W2Ti2Si3Ge (Pm)

The starting structure is that of TiSi (Pmm2), with 1/4 of the Si replaced by Ge and 1/2 of the Ti replaced by W in one ordered arrangement.

Method
The geometry is from PBEsol (VASP, 500 eV cutoff) under symmetry constraints. Values from the machine-learned potential PET-OMat-S follow a separate relaxation.

Computing times, on virtual CPUs of a shared server
Method | k-points | One run
PBEsol (VASP) | 7×13×5 | 3.8 min on 4 CPUs
r2SCAN (VASP) | 7×13×5 | 4.7 min on 6 CPUs
PET-OMat-S | n/a | under 1 s on 1 CPU
One run is the wall time to compute the 8-atom cell from scratch, at fixed geometry with those k-points, plus any analysis of its bands, orbitals and charges, which differs between methods.

The density of states is a broadened average over interpolated bands, and can be 20% or more from the value at the Fermi level itself.

Structure
data_W2Ti2Si3Ge
_symmetry_space_group_name_H-M 'Pm'
_symmetry_Int_Tables_number 6
_cell_length_a 5.105
_cell_length_b 2.951
_cell_length_c 7.878
_cell_angle_alpha 90
_cell_angle_beta 90.01
_cell_angle_gamma 90
loop_
_atom_site_label
_atom_site_fract_x
_atom_site_fract_y
_atom_site_fract_z
Si1 0.3756 0 0.2553
Si2 0.3582 0 0.7432
Si3 0.8558 0.5 0.2543
Ti1 0.5292 0.5 0.9978
Ti2 0.0355 0 0.0078
Ge1 0.8746 0.5 0.7483
W1 0.0341 0 0.4908
W2 0.531 0.5 0.5026

Properties
Property | PBEsol | PET-OMat-S
Formation energy (eV/atom) | −0.310 | −0.231
Volume per atom (Å³) | 14.84 | 15.32
Bulk modulus (GPa) | n/a | 157
Density of states at E_F (states/eV per atom) | 0.45 | n/a

It has no band gap in PBEsol, and the states at the Fermi level are mainly Ti d and W d.

Stability
At 0 K, PET-OMat-S finds no imaginary vibration in a supercell of 64 atoms.